Crystal record: EuSrZr2O6 (Cmmm)

The starting structure is Materials Project mp-1516749.

VASP relaxed the atoms and the lattice in PBE+U, with PBE PAW potentials (O, Sr_sv, Zr_sv, Eu), a 520 eV cutoff, Gaussian smearing of 0.05 eV, U = 6 eV on Eu f and 4×4×6 k-points along the computed cell's own vectors. The spins are collinear and spin–orbit coupling is left out, so no moment has an orbital part. An atom's moment is the part within a sphere round it, so the atoms' moments needn't add up to the cell's. In a test, a search of spin orders like the one below ended with antiparallel spins for three in four known antiferromagnets, and with parallel ones for seven in eight ferromagnets.

Computing times, on virtual CPUs of a shared Intel Xeon server
Method | k-points | Work | Runs | Total CPU time
PBE+U (VASP) | 4×4×6 | 1 cell of 10 atoms, relaxed | 6 | 3.2 h
A total includes any relaxation, mostly from another method's geometry, and further runs for band edges, spin states, other properties or references, whose cells and meshes can differ.

A machine-learned potential finds that the relaxed structure, once disturbed, distorts and gains about 24 meV per atom or more. The PBE+U formation energy is against the pure elements, each relaxed by the same method. It includes the fitted corrections of Wang et al. (2021) that the Materials Project uses: −0.687 eV for each O. In a test on known compounds, such values lay typically 0.05 eV per atom from measured enthalpies, and over 0.18 in one case of ten. It doesn't show whether the crystal is stable against other compounds.

The crystal is orthorhombic (Cmmm). Its 10-atom cell in JSON:
{"lattice_angstrom": [[4.1121, -4.1152, 0.0], [4.1121, 4.1152, 0.0], [0.0, 0.0, 4.2091]], "species": ["O", "O", "O", "O", "O", "O", "Sr", "Zr", "Zr", "Eu"], "fractional": [[0.0, 0.5, 0.5], [0.5, 0.0, 0.5], [0.3052, 0.6948, 0.0], [0.6948, 0.3052, 0.0], [0.8047, 0.8047, 0.0], [0.1953, 0.1953, 0.0], [0.5, 0.5, 0.5], [0.0, 0.5, 0.0], [0.5, 0.0, 0.0], [0.0, 0.0, 0.5]]}

Spin moments in μB, in the same order of atoms:
PBE+U: −0.01 −0.01 0.00 0.00 −0.01 −0.01 0.00 0.00 0.00 6.73

Net spin moment of the 10-atom cell: PBE+U gives 7.00 μB
Formation energy: PBE+U gives −3.699 eV/atom
Volume: PBE+U gives 14.25 Å³ per atom

In PBE+U the state given has parallel spins, and a gap at the computed k-points. Its spins started with sizes of 7 μB on Eu. The crystal was first relaxed from a start with parallel spins, and two other patterns of signs were then tried at that geometry. The first state is the one given. The nearest other had antiparallel spins that cancel, and lay within 1 meV per atom of Eu of it, above or below. So small a difference leaves the true order open. The relaxation kept the symmetry of the atoms and their starting spins. Any distortions of under 0.02 Å were then averaged out.